Relaxed structures: FeNiB2

The Fe and Ni atoms of FeNiB2 were arranged in different patterns on the sites that they share. All patterns used one cell of 16 atoms with 8 of these sites, and the atoms and the lattice relaxed.

FeNiB2 (Cm), spin-polarized, relaxed in PBEsol (VASP):
{"group": "Cm", "cell": {"a": 7.848, "b": 6.028, "c": 5.207, "beta": 90.92}, "sites": [["B", "2a", 0.0605, 0, 0.7234], ["B", "2a", 0.0691, 0.5, 0.7245], ["B", "2a", 0.1851, 0, 0.2064], ["B", "2a", 0.1949, 0.5, 0.2139], ["B", "4b", 0.3108, 0.2532, 0.2801], ["B", "4b", 0.4398, 0.2528, 0.7866], ["Fe", "2a", 0.3152, 0.5, 0.5768], ["Fe", "2a", 0.4354, 0.5, 0.0676], ["Fe", "4b", 0.1886, 0.2471, 0.9273], ["Ni", "2a", 0.3139, 0, 0.5695], ["Ni", "2a", 0.4413, 0, 0.0755], ["Ni", "4b", 0.0619, 0.25, 0.4273]]}

FeNiB2 (P21/c), spin-polarized, relaxed in PBEsol (VASP):
{"group": "P2_1/c", "cell": {"a": 4.935, "b": 5.22, "c": 4.943, "beta": 104.71}, "sites": [["B", "4e", 0.1952, 0.0339, 0.5615], ["B", "4e", 0.3192, 0.5328, 0.4339], ["Fe", "4e", 0.4362, 0.1782, 0.3087], ["Ni", "4e", 0.0625, 0.677, 0.684]]}
